Relaxed structures: MoSTe

In MoSTe, one Te atom in 8 was replaced by P, Sb or Bi. All runs used one cell of 24 atoms, in which the atoms and the lattice relaxed.

P substituting for Te in MoSTe (Pnma), 1 in 8, relaxed in r2SCAN+D3(BJ):
24
Lattice="-0.0374 3.3191 -5.7353 -0.0374 -3.3191 -5.7353 -13.6054 0 -0.0906" pbc="T T T"
Te -5.453 -0.814 -9.382
S -2.081 -0.833 -9.396
Mo -10.153 -0.796 -8.857
Mo -3.517 0.83 -8.425
S -11.657 0.83 -7.908
P -8.626 0.83 -7.908
S -4.94 -2.489 -6.507
Te -1.568 -2.489 -6.543
S -4.953 0.83 -6.513
Te -1.565 0.83 -6.537
Mo -10.142 -2.489 -5.993
Mo -10.142 0.83 -6.04
Mo -3.493 -0.827 -5.563
Mo -3.493 2.486 -5.563
Te -12.074 -0.833 -5.03
S -8.709 -0.823 -5.05
Te -12.074 2.492 -5.03
S -8.709 2.482 -5.05
S -2.043 -0.826 -3.661
Te -5.415 -0.846 -3.646
Mo -10.116 -0.863 -3.122
Mo -3.493 0.83 -2.692
S -11.545 0.83 -2.156
Te -8.203 0.83 -2.164

P substituting for Te in MoSTe (Pnma), 1 in 8, relaxed in rVV10:
24
Lattice="-0.0335 3.3747 -5.8176 -0.0335 -3.3747 -5.8176 -13.733 0 -0.0819" pbc="T T T"
Te -5.506 -0.828 -9.561
S -2.077 -0.847 -9.572
Mo -10.252 -0.808 -8.93
Mo -3.532 0.844 -8.589
S -11.779 0.844 -7.971
P -8.701 0.844 -7.966
Te -1.543 -2.531 -6.678
S -4.986 0.844 -6.65
Te -1.541 0.844 -6.673
S -4.97 -2.531 -6.644
Mo -10.245 0.844 -6.076
Mo -10.245 -2.531 -6.028
Mo -3.509 -0.84 -5.685
Mo -3.509 2.527 -5.685
S -8.798 -0.836 -5.07
S -8.798 2.523 -5.07
Te -12.217 -0.847 -5.05
Te -12.217 2.534 -5.05
S -2.044 -0.84 -3.754
Te -5.472 -0.859 -3.743
Mo -10.219 -0.88 -3.112
Mo -3.511 0.844 -2.774
S -11.665 0.844 -2.137
Te -8.266 0.844 -2.14

P substituting for Te in MoSTe (Pnma), 1 in 8, relaxed in r2SCAN+rVV10:
24
Lattice="-0.0358 3.3242 -5.7431 -0.0358 -3.3242 -5.7431 -13.6987 0 -0.0865" pbc="T T T"
Te -5.474 -0.816 -9.397
S -2.099 -0.834 -9.411
Mo -10.222 -0.797 -8.863
Mo -3.536 0.831 -8.439
S -11.729 0.831 -7.912
P -8.695 0.831 -7.91
Te -1.586 -2.493 -6.552
S -4.961 -2.493 -6.519
S -4.973 0.831 -6.524
Te -1.583 0.831 -6.546
Mo -10.211 -2.493 -5.996
Mo -10.213 0.831 -6.041
Mo -3.513 -0.828 -5.572
Mo -3.513 2.49 -5.572
Te -12.146 -0.835 -5.032
S -8.779 -0.824 -5.05
Te -12.146 2.497 -5.032
S -8.779 2.486 -5.05
Te -5.438 -0.846 -3.654
S -2.063 -0.828 -3.668
Mo -10.186 -0.865 -3.12
Mo -3.514 0.831 -2.698
S -11.616 0.831 -2.153
Te -8.269 0.831 -2.161

P substituting for Te in MoSTe (Pnma), 1 in 8, relaxed in HSE06+D3(BJ):
24
Lattice="-0.0396 3.249 -5.6002 -0.0396 -3.249 -5.6002 -12.9393 0 -0.0981" pbc="T T T"
Te -5.28 -0.788 -9.108
S -1.914 -0.816 -9.128
Mo -9.653 -0.779 -8.703
Mo -3.359 0.812 -8.176
S -11.157 0.812 -7.781
P -8.08 0.812 -7.797
S -4.794 -2.437 -6.306
Te -1.427 -2.437 -6.346
S -4.816 0.812 -6.311
Te -1.423 0.812 -6.337
Mo -9.632 0.812 -5.966
Mo -9.644 -2.437 -5.899
Mo -3.341 -0.808 -5.386
Mo -3.341 2.432 -5.386
Te -11.559 -0.808 -4.955
S -8.193 -0.803 -4.996
Te -11.559 2.432 -4.955
S -8.193 2.428 -4.996
Te -5.241 -0.836 -3.508
S -1.874 -0.809 -3.528
Mo -9.613 -0.845 -3.103
Mo -3.335 0.812 -2.584
S -11.056 0.812 -2.163
Te -7.739 0.812 -2.164

Sb substituting for Te in MoSTe (Pnma), 1 in 8, relaxed in r2SCAN+D3(BJ):
24
Lattice="-0.013 3.3188 -5.746 -0.013 -3.3188 -5.746 -13.8079 0 -0.0313" pbc="T T T"
Te -5.438 -0.825 -9.448
S -2.062 -0.83 -9.442
Mo -10.354 -0.819 -8.799
Mo -3.507 0.83 -8.479
S -11.785 0.83 -7.839
Sb -8.353 0.83 -7.79
S -4.926 -2.489 -6.562
Te -1.553 -2.489 -6.586
S -4.924 0.83 -6.562
Te -1.551 0.83 -6.584
Mo -10.341 -2.489 -5.912
Mo -10.358 0.83 -5.921
Mo -3.48 -0.829 -5.608
Mo -3.48 2.489 -5.608
S -8.913 -0.827 -4.971
S -8.913 2.487 -4.971
Te -12.299 -0.839 -4.932
Te -12.299 2.498 -4.932
Te -5.425 -0.834 -3.702
S -2.049 -0.829 -3.696
Mo -10.341 -0.84 -3.053
Mo -3.496 0.83 -2.735
S -11.765 0.83 -2.082
Te -8.394 0.83 -2.066

Sb substituting for Te in MoSTe (Pnma), 1 in 8, relaxed in rVV10:
24
Lattice="-0.0088 3.376 -5.8275 -0.0088 -3.376 -5.8275 -13.9239 0 -0.0214" pbc="T T T"
Te -5.493 -0.84 -9.635
S -2.06 -0.845 -9.626
Mo -10.444 -0.833 -8.86
Mo -3.521 0.844 -8.651
S -11.892 0.844 -7.889
Sb -8.397 0.844 -7.837
S -4.957 -2.532 -6.707
Te -1.528 -2.532 -6.729
S -4.954 0.844 -6.708
Te -1.526 0.844 -6.728
Mo -10.432 -2.532 -5.935
Mo -10.45 0.844 -5.944
Mo -3.495 -0.843 -5.739
Mo -3.495 2.531 -5.739
S -8.991 -0.842 -4.978
S -8.991 2.53 -4.978
Te -12.432 -0.852 -4.942
Te -12.432 2.54 -4.942
Te -5.484 -0.848 -3.807
S -2.051 -0.843 -3.798
Mo -10.435 -0.855 -3.033
Mo -3.516 0.844 -2.826
S -11.875 0.844 -2.051
Te -8.448 0.844 -2.033

Sb substituting for Te in MoSTe (Pnma), 1 in 8, relaxed in r2SCAN+rVV10:
24
Lattice="-0.0118 3.3238 -5.7532 -0.0118 -3.3238 -5.7532 -13.9038 0 -0.0281" pbc="T T T"
Te -5.461 -0.827 -9.464
S -2.081 -0.831 -9.459
Mo -10.426 -0.82 -8.801
Mo -3.528 0.831 -8.495
S -11.858 0.831 -7.84
Sb -8.422 0.831 -7.792
S -4.949 -2.493 -6.576
Te -1.573 -2.493 -6.597
S -4.946 0.831 -6.576
Te -1.571 0.831 -6.595
Mo -10.412 -2.493 -5.912
Mo -10.43 0.831 -5.92
Mo -3.502 -0.83 -5.62
Mo -3.502 2.492 -5.62
S -8.985 -0.829 -4.968
S -8.985 2.491 -4.968
Te -12.373 -0.84 -4.932
Te -12.373 2.502 -4.932
Te -5.449 -0.835 -3.711
S -2.07 -0.831 -3.706
Mo -10.414 -0.842 -3.048
Mo -3.518 0.831 -2.744
S -11.838 0.831 -2.076
Te -8.464 0.831 -2.061

Sb substituting for Te in MoSTe (Pnma), 1 in 8, relaxed in HSE06+D3(BJ):
24
Lattice="-0.0143 3.2356 -5.6171 -0.0143 -3.2356 -5.6171 -13.2131 0 -0.035" pbc="T T T"
Te -5.278 -0.804 -9.195
S -1.9 -0.809 -9.182
Mo -9.911 -0.802 -8.655
Mo -3.359 0.809 -8.242
S -11.358 0.809 -7.719
Sb -7.914 0.809 -7.658
S -4.792 -2.427 -6.367
Te -1.418 -2.427 -6.398
S -4.791 0.809 -6.368
Te -1.415 0.809 -6.396
Mo -9.899 -2.427 -5.828
Mo -9.913 0.809 -5.843
Mo -3.331 -0.808 -5.437
Mo -3.331 2.426 -5.437
Te -11.851 -0.811 -4.861
S -8.45 -0.806 -4.914
Te -11.851 2.429 -4.861
S -8.45 2.424 -4.914
Te -5.264 -0.814 -3.577
S -1.886 -0.808 -3.565
Mo -9.896 -0.816 -3.038
Mo -3.349 0.809 -2.627
S -11.338 0.809 -2.087
Te -7.955 0.809 -2.062

Bi substituting for Te in MoSTe (Pnma), 1 in 8, relaxed in r2SCAN+D3(BJ):
24
Lattice="0.0104 3.3143 -5.7366 0.0104 -3.3143 -5.7366 -14.0061 0 0.0249" pbc="T T T"
Te -5.422 -0.829 -9.458
S -2.038 -0.828 -9.44
Mo -10.515 -0.811 -8.714
Mo -3.49 0.829 -8.486
S -11.951 0.829 -7.758
Bi -8.363 0.829 -7.683
S -4.926 -2.486 -6.578
Te -1.544 -2.486 -6.585
S -4.918 0.829 -6.576
Te -1.543 0.829 -6.583
Mo -10.506 -2.486 -5.827
Mo -10.529 0.829 -5.839
Mo -3.476 -0.83 -5.617
Mo -3.476 2.487 -5.617
Te -12.471 -0.838 -4.853
S -9.078 -0.827 -4.884
Te -12.471 2.495 -4.853
S -9.078 2.485 -4.884
Te -5.433 -0.828 -3.722
S -2.048 -0.829 -3.703
Mo -10.525 -0.847 -2.977
Mo -3.501 0.829 -2.75
S -11.949 0.829 -2.014
Te -8.571 0.829 -1.978

Bi substituting for Te in MoSTe (Pnma), 1 in 8, relaxed in rVV10:
24
Lattice="0.0116 3.3761 -5.8231 0.0116 -3.3761 -5.8231 -14.0423 0 0.0282" pbc="T T T"
Te -5.47 -0.844 -9.646
S -2.032 -0.844 -9.625
Mo -10.541 -0.83 -8.796
Mo -3.497 0.844 -8.659
S -11.985 0.844 -7.828
Bi -8.348 0.844 -7.755
S -4.945 -2.532 -6.72
Te -1.511 -2.532 -6.73
S -4.935 0.844 -6.719
Te -1.51 0.844 -6.728
Mo -10.534 -2.532 -5.867
Mo -10.557 0.844 -5.878
Mo -3.482 -0.846 -5.746
Mo -3.482 2.534 -5.746
Te -12.537 -0.853 -4.882
S -9.094 -0.842 -4.909
Te -12.537 2.541 -4.882
S -9.094 2.531 -4.909
Te -5.481 -0.844 -3.823
S -2.043 -0.844 -3.802
Mo -10.553 -0.858 -2.973
Mo -3.511 0.844 -2.836
S -11.99 0.844 -1.996
Te -8.559 0.844 -1.96

Bi substituting for Te in MoSTe (Pnma), 1 in 8, relaxed in r2SCAN+rVV10:
24
Lattice="0.0108 3.3193 -5.7435 0.0108 -3.3193 -5.7435 -14.0896 0 0.0257" pbc="T T T"
Te -5.445 -0.83 -9.465
S -2.058 -0.829 -9.447
Mo -10.576 -0.811 -8.728
Mo -3.511 0.83 -8.492
S -12.013 0.83 -7.771
Bi -8.422 0.83 -7.697
S -4.949 -2.489 -6.582
Te -1.564 -2.489 -6.587
S -4.941 0.83 -6.58
Te -1.563 0.83 -6.586
Mo -10.567 -2.489 -5.836
Mo -10.589 0.83 -5.85
Mo -3.498 -0.831 -5.62
Mo -3.498 2.491 -5.62
Te -12.534 -0.839 -4.864
S -9.138 -0.829 -4.893
Te -12.534 2.499 -4.864
S -9.138 2.488 -4.893
Te -5.456 -0.829 -3.721
S -2.069 -0.83 -3.704
Mo -10.587 -0.848 -2.984
Mo -3.523 0.83 -2.749
S -12.012 0.83 -2.02
Te -8.632 0.83 -1.984

Bi substituting for Te in MoSTe (Pnma), 1 in 8, relaxed in HSE06+D3(BJ):
24
Lattice="0.0114 3.234 -5.6011 0.0114 -3.234 -5.6011 -13.4113 0 0.0278" pbc="T T T"
Te -5.258 -0.81 -9.184
S -1.868 -0.808 -9.153
Mo -10.07 -0.797 -8.559
Mo -3.337 0.808 -8.228
S -11.528 0.808 -7.637
Bi -7.931 0.808 -7.55
S -4.787 -2.425 -6.361
Te -1.4 -2.425 -6.377
S -4.774 0.808 -6.357
Te -1.401 0.808 -6.374
Mo -10.064 -2.425 -5.754
Mo -10.095 0.808 -5.757
Mo -3.319 -0.812 -5.424
Mo -3.319 2.429 -5.424
Te -12.022 -0.814 -4.782
S -8.618 -0.804 -4.829
Te -12.022 2.431 -4.782
S -8.618 2.421 -4.829
Te -5.269 -0.807 -3.583
S -1.879 -0.809 -3.552
Mo -10.082 -0.82 -2.958
Mo -3.35 0.808 -2.626
S -11.531 0.808 -2.027
Te -8.12 0.808 -1.982
